Computed properties of In2ScGa3N6 (Cm)

In2ScGa3N6 was derived from InGa2N3 (Cm; itself made from GaN by substitution) by replacing 25% of the Ga by Sc in an ordered pattern.

How was it computed?
PBEsol: plane-wave DFT (VASP), gave the structure
MACE-MPA-0: machine-learned potential, relaxed for itself
rSCAN: meta-GGA DFT (VASP), at the PBEsol geometry

Computing times, on virtual CPUs of a shared server
Method | k-points | One run
PBEsol (VASP) | 7×4×7 | 3.2 min on 2 CPUs
rSCAN (VASP) | 7×4×7 | 9.2 min on 2 CPUs
MACE-MPA-0 | n/a | under 1 s on 1 CPU
One run is the wall time to compute the 12-atom cell from scratch, at fixed geometry with those k-points, plus any analysis of its bands, orbitals and charges, which differs between methods.

Where are the atoms?
{"space_group": "Cm (No. 8)", "abc_angstrom": [17.561, 3.337, 5.372], "angles": [90, 90.04, 90], "sites": [["N", "2a", 0.5459, 0, 0.8778], ["N", "2a", 0.4366, 0, 0.3632], ["N", "2a", 0.2228, 0, 0.8604], ["N", "2a", 0.1176, 0, 0.4005], ["N", "2a", 0.8971, 0, 0.862], ["N", "2a", 0.779, 0, 0.4023], ["Sc", "2a", 0.5529, 0, 0.4929], ["Ga", "2a", 0.4421, 0, 0.9952], ["Ga", "2a", 0.225, 0, 0.5019], ["Ga", "2a", 0.8879, 0, 0.4949], ["In", "2a", 0.1105, 0, 0.9984], ["In", "2a", 0.7827, 0, 0.0006]]}

What does the calculation predict?
Property | Method and value
Band gap (eV) | PBEsol gives 1.14, rSCAN gives 1.56
Formation energy (eV/atom) | PBEsol gives −0.563, MACE-MPA-0 gives −0.481
Volume per atom (Å³) | PBEsol gives 13.12, MACE-MPA-0 gives 13.56
Bulk modulus (GPa) | MACE-MPA-0 gives 122

In PBEsol the gap is direct; the valence edge is mainly N p; the conduction edge is mainly N s and In s.

What is known of its stability?
At 0 K, MACE-MPA-0 finds no imaginary vibration in a supercell of 48 atoms.